Orthorhombic MgZnSi4O10 from first principles

MgZnSi4O10 was built from MgGe2O5 (Cmcm; itself made from MgTi2O5 by substitution) by replacing 50% of the Mg by Zn in an ordered pattern, then replacing Ge by Si.

The geometry is from PBE (our DFT code, 420 eV cutoff) under symmetry constraints. Single-point runs followed with the hybrid HSE03 (our DFT code). Values from the machine-learned potential SevenNet-0 follow a separate relaxation.

Computing times, on virtual CPUs of a shared Intel Xeon (Granite Rapids) server
Method | k-points | One run
PBE (our DFT code) | 3×7×7 | 1.7 min on 1 CPU
r2SCAN (our DFT code) | 3×7×7 | 87 s on 1 CPU
HSE03 (our DFT code) | 1×4×4 | 1.7 min on 1 CPU
SevenNet-0 | n/a | under 1 s on 1 CPU
One run is the wall time to compute the 16-atom cell from scratch, at fixed geometry with those k-points, plus any analysis of its bands, orbitals and charges, which differs between methods.

The HSE03 k-mesh misses a band edge, which was reached by a step of 0.09 eV along the PBE bands.

The crystal is orthorhombic (Amm2). Its primitive cell in POSCAR format:
MgZnSi4O10
1.0
0 0 9.7907
1.5969 5.0332 0
-1.5969 5.0332 0
O Zn Mg Si
10 1 1 4
Direct
0.5593 0.3334 0.3334
0.4372 0.6693 0.6693
0.0628 0.6693 0.6693
0.9407 0.3334 0.3334
0.6025 0.0572 0.0572
0.3941 0.9431 0.9431
0.75 0.8255 0.8255
0.25 0.1752 0.1752
0.8975 0.0572 0.0572
0.1059 0.9431 0.9431
0.75 0.1927 0.1927
0.25 0.8012 0.8012
0.5744 0.8927 0.8927
0.4231 0.107 0.107
0.9256 0.8927 0.8927
0.0769 0.107 0.107

Property | Method and value
Band gap (eV) | PBE gives 3.66, HSE03 gives 5.26
Formation energy (eV/atom) | PBE gives −2.366, SevenNet-0 gives −2.426
Volume per atom (Å³) | PBE gives 9.84, SevenNet-0 gives 9.79
Bulk modulus (GPa) | PBE gives 172, SevenNet-0 gives 150

In PBE the gap is indirect; the valence edge is mainly O p; the conduction edge is mainly O s and Si s. Local-orbital LDA in the program SIESTA has no result, as it relaxes the crystal to another structure.

At 0 K, PBE finds no imaginary vibration at the zone centre.